Relaxed structures: PbZnO2

Sheets with different numbers of (001) layers were taken from layered PbZnO2, stacked as in the bulk. Indices refer to the conventional cell of the ordered crystal (P4mm). Each sheet stands free in vacuum, and its atoms and in-plane lattice relaxed.

A sheet of PbZnO2 (P4mm), 1 layer, relaxed in r2SCAN+rVV10 (VASP):
12
Lattice="3.9609 0 0 0 3.9609 0 0 0 23.6183" pbc="T T F"
Pb 1.98 1.98 6.532
O 1.98 0 7.737
O 0 1.98 7.737
Pb 0 0 8.939
Zn 0 0 11.962
O 1.98 0 12.213
O 0 1.98 12.213
Zn 1.98 1.98 12.471
Pb 1.98 1.98 15.496
O 1.98 0 16.691
O 0 1.98 16.691
Zn 0 0 17.078

A sheet of PbZnO2 (P4mm), 1 layer, relaxed in rev-vdW-DF2 (VASP):
12
Lattice="3.9933 0 0 0 3.9933 0 0 0 23.6183" pbc="T T F"
Pb 1.997 1.997 6.457
O 1.997 0 7.667
O 0 1.997 7.667
Pb 0 0 8.876
Zn 0 0 11.923
O 1.997 0 12.211
O 0 1.997 12.211
Zn 1.997 1.997 12.506
Pb 1.997 1.997 15.556
O 1.997 0 16.756
O 0 1.997 16.756
Zn 0 0 17.171

A sheet of PbZnO2 (P4mm), 1 layer, relaxed in LDA (CP2K):
12
Lattice="3.913 0 0 0 3.913 0 0 0 23.6183" pbc="T T F"
Pb 1.957 1.957 6.657
O 1.957 0 7.828
O 0 1.957 7.828
Pb 0 0 8.995
Zn 0 0 11.867
O 1.957 0 12.208
O 0 1.957 12.208
Zn 1.957 1.957 12.558
Pb 1.957 1.957 15.431
O 1.957 0 16.59
O 0 1.957 16.59
Zn 0 0 16.998

A sheet of PbZnO2 (P4mm), 2 layers, relaxed in r2SCAN+rVV10 (VASP):
24
Lattice="3.9627 0 0 0 3.9627 0 0 0 36.8888" pbc="T T F"
Pb 1.981 1.981 6.497
O 1.981 0 7.701
O 0 1.981 7.701
Pb 0 0 8.903
Zn 0 0 11.919
O 1.981 0 12.173
O 0 1.981 12.173
Zn 1.981 1.981 12.427
Pb 1.981 1.981 15.477
O 1.981 0 16.675
O 0 1.981 16.675
Zn 0 0 17.088
Pb 1.981 1.981 19.829
O 1.981 0 21.037
O 0 1.981 21.037
Pb 0 0 22.24
Zn 0 0 25.285
O 1.981 0 25.525
O 0 1.981 25.525
Zn 1.981 1.981 25.774
Pb 1.981 1.981 28.784
O 1.981 0 29.977
O 0 1.981 29.977
Zn 0 0 30.358

A sheet of PbZnO2 (P4mm), 2 layers, relaxed in rev-vdW-DF2 (VASP):
24
Lattice="3.9988 0 0 0 3.9988 0 0 0 36.8888" pbc="T T F"
Pb 1.999 1.999 6.422
O 1.999 0 7.631
O 0 1.999 7.631
Pb 0 0 8.836
Zn 0 0 11.89
O 1.999 0 12.169
O 0 1.999 12.169
Zn 1.999 1.999 12.437
Pb 1.999 1.999 15.479
O 1.999 0 16.685
O 0 1.999 16.685
Zn 0 0 17.099
Pb 1.999 1.999 19.799
O 1.999 0 21.013
O 0 1.999 21.013
Pb 0 0 22.213
Zn 0 0 25.249
O 1.999 0 25.537
O 0 1.999 25.537
Zn 1.999 1.999 25.819
Pb 1.999 1.999 28.862
O 1.999 0 30.059
O 0 1.999 30.059
Zn 0 0 30.468

A sheet of PbZnO2 (P4mm), 2 layers, relaxed in LDA (CP2K):
24
Lattice="3.9156 0 0 0 3.9156 0 0 0 36.8888" pbc="T T F"
Pb 1.958 1.958 6.797
O 1.958 0 7.967
O 0 1.958 7.967
Pb 0 0 9.132
Zn 0 0 12.003
O 1.958 0 12.349
O 0 1.958 12.349
Zn 1.958 1.958 12.686
Pb 1.958 1.958 15.563
O 1.958 0 16.729
O 0 1.958 16.729
Zn 0 0 17.149
Pb 1.958 1.958 19.783
O 1.958 0 20.965
O 0 1.958 20.965
Pb 0 0 22.125
Zn 0 0 24.989
O 1.958 0 25.345
O 0 1.958 25.345
Zn 1.958 1.958 25.691
Pb 1.958 1.958 28.562
O 1.958 0 29.721
O 0 1.958 29.721
Zn 0 0 30.128
